Orthorhombic Mg5Cd2Se7 from first principles

Mg5Cd2Se7 was modelled from Mg5Zn2O7 (Immm; itself made from MgO by substitution) by replacing O by Se, then replacing Zn by Cd.

We optimised the atoms and lattice with plane-wave r2SCAN in VASP, keeping the symmetry. We then ran MS2 (VASP) on the result. For comparison we relaxed it with PBEsol (VASP) and the machine-learned potential PET-OMat-S.

Computing times, on virtual CPUs of a shared Intel Xeon server
Method | k-points | One run
r2SCAN (VASP) | 6×6×6 | 2.6 min on 12 CPUs
PBEsol (VASP) | 6×6×6 | 3.5 min on 2 CPUs
MS2 (VASP) | 6×6×6 | 14 min on 4 CPUs
PET-OMat-S | n/a | under 1 s on 1 CPU
One run is the wall time to compute the 14-atom cell from scratch, at fixed geometry with those k-points, plus any analysis of its bands, orbitals and charges, which differs between methods.

data_Mg5Cd2Se7
_symmetry_space_group_name_H-M 'Immm'
_symmetry_Int_Tables_number 71
_cell_length_a 3.914
_cell_length_b 5.542
_cell_length_c 27.434
_cell_angle_alpha 90
_cell_angle_beta 90
_cell_angle_gamma 90
loop_
_atom_site_label
_atom_site_fract_x
_atom_site_fract_y
_atom_site_fract_z
Se1 0.5 0 0.1474
Se2 0 0.5 0.0719
Se3 0.5 0 0
Se4 0 0.5 0.2138
Mg1 0 0 0.3563
Mg2 0 0 0.5
Mg3 0 0 0.2165
Cd1 0 0 0.0734

Mg has 6 Se at 2.72 to 2.78 Å; Cd has 6 Se at 2.77 to 2.82 Å.

Property | r2SCAN | PBEsol | PET-OMat-S | MS2
Band gap (eV) | 0.91 | 0.37 | n/a | 0.69
Formation energy (eV/atom) | −1.213 | −1.024 | −1.006 | n/a
Volume per atom (Å³) | 21.26 | 20.93 | 21.78 | n/a
Bulk modulus (GPa) | n/a | n/a | 61 | n/a
Harmonic-mean electron mass (m_e) | 0.356 | 0.334 | n/a | 0.348
Harmonic-mean hole mass (m_e) | n/a | n/a | n/a | 0.88

In r2SCAN the gap is indirect; the valence edge is mainly Se p; the conduction edge is mainly Cd s.

At 0 K, PET-OMat-S finds no imaginary vibration in a supercell of 56 atoms.